Relaxed structures: HfZrTiTe6

A uniaxial stress strained HfZrTiTe6 along [010]. Positive strain is tensile. Indices refer to the conventional cell of the ordered crystal (Cm). The atoms and the rest of the lattice relaxed, so that the only stress is the imposed one.

HfZrTiTe6 (Cm), -1% uniaxial strain along [010], relaxed in r2SCAN+D3(BJ) (VASP):
{"group": "Cm", "cell": {"a": 15.085, "b": 3.868, "c": 9.52, "beta": 107.75}, "sites": [["Hf", "2a", 0.4992, 0.5, 0.9976], ["Te", "2a", 0.0212, 0, 0.309], ["Te", "2a", 0.1428, 0.5, 0.0208], ["Te", "2a", 0.1967, 0.5, 0.6485], ["Te", "2a", 0.3134, 0, 0.3649], ["Te", "2a", 0.3556, 0, 0.9694], ["Te", "2a", 0.4702, 0.5, 0.6873], ["Ti", "2a", 0.333, 0, 0.6661], ["Zr", "2a", 0.1677, 0.5, 0.3362]]}

HfZrTiTe6 (Cm), -1% uniaxial strain along [010], relaxed in rev-vdW-DF2 (VASP):
{"group": "Cm", "cell": {"a": 14.95, "b": 3.832, "c": 9.43, "beta": 107.7}, "sites": [["Hf", "2a", 0.4991, 0.5, 0.9984], ["Te", "2a", 0.0193, 0, 0.3126], ["Te", "2a", 0.1453, 0.5, 0.0183], ["Te", "2a", 0.1942, 0.5, 0.6504], ["Te", "2a", 0.316, 0, 0.362], ["Te", "2a", 0.3528, 0, 0.9718], ["Te", "2a", 0.4724, 0.5, 0.6851], ["Ti", "2a", 0.3328, 0, 0.6657], ["Zr", "2a", 0.168, 0.5, 0.3357]]}

HfZrTiTe6 (Cm), +1% uniaxial strain along [010], relaxed in r2SCAN+D3(BJ) (VASP):
{"group": "Cm", "cell": {"a": 14.956, "b": 3.946, "c": 9.514, "beta": 107.8}, "sites": [["Hf", "2a", 0.4992, 0.5, 0.9975], ["Te", "2a", 0.0214, 0, 0.3088], ["Te", "2a", 0.1427, 0.5, 0.0211], ["Te", "2a", 0.1969, 0.5, 0.6484], ["Te", "2a", 0.313, 0, 0.365], ["Te", "2a", 0.356, 0, 0.9693], ["Te", "2a", 0.4701, 0.5, 0.6875], ["Ti", "2a", 0.3331, 0, 0.6661], ["Zr", "2a", 0.1677, 0.5, 0.3363]]}

HfZrTiTe6 (Cm), +1% uniaxial strain along [010], relaxed in rev-vdW-DF2 (VASP):
{"group": "Cm", "cell": {"a": 14.825, "b": 3.909, "c": 9.428, "beta": 107.78}, "sites": [["Hf", "2a", 0.4992, 0.5, 0.9982], ["Te", "2a", 0.0195, 0, 0.3121], ["Te", "2a", 0.1452, 0.5, 0.0187], ["Te", "2a", 0.1944, 0.5, 0.6503], ["Te", "2a", 0.3155, 0, 0.3622], ["Te", "2a", 0.3533, 0, 0.9716], ["Te", "2a", 0.4723, 0.5, 0.6852], ["Ti", "2a", 0.3328, 0, 0.6657], ["Zr", "2a", 0.1679, 0.5, 0.336]]}

HfZrTiTe6 (Cm), +2% uniaxial strain along [010], relaxed in r2SCAN+D3(BJ) (VASP):
{"group": "Cm", "cell": {"a": 14.888, "b": 3.985, "c": 9.511, "beta": 107.81}, "sites": [["Hf", "2a", 0.4992, 0.5, 0.9975], ["Te", "2a", 0.0214, 0, 0.3086], ["Te", "2a", 0.1427, 0.5, 0.0212], ["Te", "2a", 0.197, 0.5, 0.6483], ["Te", "2a", 0.3129, 0, 0.3651], ["Te", "2a", 0.3561, 0, 0.9691], ["Te", "2a", 0.47, 0.5, 0.6876], ["Ti", "2a", 0.3331, 0, 0.6661], ["Zr", "2a", 0.1677, 0.5, 0.3364]]}

HfZrTiTe6 (Cm), +2% uniaxial strain along [010], relaxed in rev-vdW-DF2 (VASP):
{"group": "Cm", "cell": {"a": 14.762, "b": 3.948, "c": 9.426, "beta": 107.81}, "sites": [["Hf", "2a", 0.4992, 0.5, 0.9981], ["Te", "2a", 0.0196, 0, 0.312], ["Te", "2a", 0.1451, 0.5, 0.0189], ["Te", "2a", 0.1945, 0.5, 0.6502], ["Te", "2a", 0.3153, 0, 0.3623], ["Te", "2a", 0.3535, 0, 0.9715], ["Te", "2a", 0.4722, 0.5, 0.6853], ["Ti", "2a", 0.3328, 0, 0.6656], ["Zr", "2a", 0.1679, 0.5, 0.3361]]}

HfZrTiTe6 (Cm), +2% uniaxial strain along [010], other dimensions held, relaxed in r2SCAN+D3(BJ) (VASP):
{"group": "Cm", "cell": {"a": 15.021, "b": 3.985, "c": 9.517, "beta": 107.78}, "sites": [["Hf", "2a", 0.4992, 0.5, 0.9975], ["Te", "2a", 0.0226, 0, 0.3092], ["Te", "2a", 0.1415, 0.5, 0.0207], ["Te", "2a", 0.1981, 0.5, 0.6488], ["Te", "2a", 0.3118, 0, 0.3646], ["Te", "2a", 0.3572, 0, 0.9697], ["Te", "2a", 0.4689, 0.5, 0.6872], ["Ti", "2a", 0.333, 0, 0.666], ["Zr", "2a", 0.1676, 0.5, 0.3363]]}

HfZrTiTe6 (Cm), +2% uniaxial strain along [010], other dimensions held, relaxed in rev-vdW-DF2 (VASP):
{"group": "Cm", "cell": {"a": 14.888, "b": 3.948, "c": 9.43, "beta": 107.75}, "sites": [["Hf", "2a", 0.4991, 0.5, 0.9981], ["Te", "2a", 0.0206, 0, 0.3125], ["Te", "2a", 0.144, 0.5, 0.0183], ["Te", "2a", 0.1956, 0.5, 0.6508], ["Te", "2a", 0.3143, 0, 0.3617], ["Te", "2a", 0.3545, 0, 0.9721], ["Te", "2a", 0.4711, 0.5, 0.6848], ["Ti", "2a", 0.3328, 0, 0.6656], ["Zr", "2a", 0.1679, 0.5, 0.3361]]}
